Relaxed structures: CuBi

A uniaxial stress strained CuBi along [1-100]. Positive strain is tensile. The atoms and the rest of the lattice relaxed, so that the only stress is the imposed one.

CuBi (P63/mmc), +1.2% uniaxial strain along [1-100], relaxed in PBEsol (VASP):
{"group": "Cmcm", "cell": {"a": 4.316, "b": 7.613, "c": 5.079}, "sites": [["Bi", "4c", 0, 0.3309, 0.25], ["Cu", "4a", 0, 0, 0]]}

CuBi (P63/mmc), +1.2% uniaxial strain along [1-100], relaxed in PBE (GPAW):
{"group": "Cmcm", "cell": {"a": 4.39, "b": 7.744, "c": 5.186}, "sites": [["Bi", "4c", 0, 0.3307, 0.25], ["Cu", "4a", 0, 0, 0]]}

CuBi (P63/mmc), +2.4% uniaxial strain along [1-100], relaxed in PBEsol (VASP):
{"group": "Cmcm", "cell": {"a": 4.293, "b": 7.703, "c": 5.067}, "sites": [["Bi", "4c", 0, 0.3292, 0.25], ["Cu", "4a", 0, 0, 0]]}

CuBi (P63/mmc), +2.4% uniaxial strain along [1-100], relaxed in PBE (GPAW):
{"group": "Cmcm", "cell": {"a": 4.365, "b": 7.836, "c": 5.175}, "sites": [["Bi", "4c", 0, 0.3285, 0.25], ["Cu", "4a", 0, 0, 0]]}

CuBi (P63/mmc), +3.6% uniaxial strain along [1-100], relaxed in PBEsol (VASP):
{"group": "Cmcm", "cell": {"a": 4.27, "b": 7.793, "c": 5.056}, "sites": [["Bi", "4c", 0, 0.3277, 0.25], ["Cu", "4a", 0, 0, 0]]}

CuBi (P63/mmc), +3.6% uniaxial strain along [1-100], relaxed in PBE (GPAW):
{"group": "Cmcm", "cell": {"a": 4.342, "b": 7.928, "c": 5.165}, "sites": [["Bi", "4c", 0, 0.3269, 0.25], ["Cu", "4a", 0, 0, 0]]}

CuBi (P63/mmc), +3.6% uniaxial strain along [1-100], relaxed in r2SCAN (VASP):
{"group": "Cmcm", "cell": {"a": 4.301, "b": 7.847, "c": 5.117}, "sites": [["Bi", "4c", 0, 0.3258, 0.25], ["Cu", "4a", 0, 0, 0]]}

CuBi (P63/mmc), +3.6% uniaxial strain along [1-100], other dimensions held, relaxed in PBEsol (VASP):
{"group": "Cmcm", "cell": {"a": 4.343, "b": 7.793, "c": 5.091}, "sites": [["Bi", "4c", 0, 0.329, 0.25], ["Cu", "4a", 0, 0, 0]]}

CuBi (P63/mmc), +3.6% uniaxial strain along [1-100], other dimensions held, relaxed in PBE (GPAW):
{"group": "Cmcm", "cell": {"a": 4.418, "b": 7.928, "c": 5.198}, "sites": [["Bi", "4c", 0, 0.3281, 0.25], ["Cu", "4a", 0, 0, 0]]}
